Relaxed structures: AlAs

Hydrostatic pressure was applied to AlAs. The atoms and the lattice relaxed at each pressure.

AlAs (F-43m), at 2 GPa, relaxed in PBE (VASP):
{"group": "F-43m", "cell": {"a": 5.679}, "sites": [["Al", "4a", 0, 0, 0], ["As", "4d", 0.25, 0.25, 0.75]]}

AlAs (F-43m), at 6 GPa, relaxed in PBE (VASP):
{"group": "F-43m", "cell": {"a": 5.589}, "sites": [["Al", "4a", 0, 0, 0], ["As", "4d", 0.25, 0.25, 0.75]]}
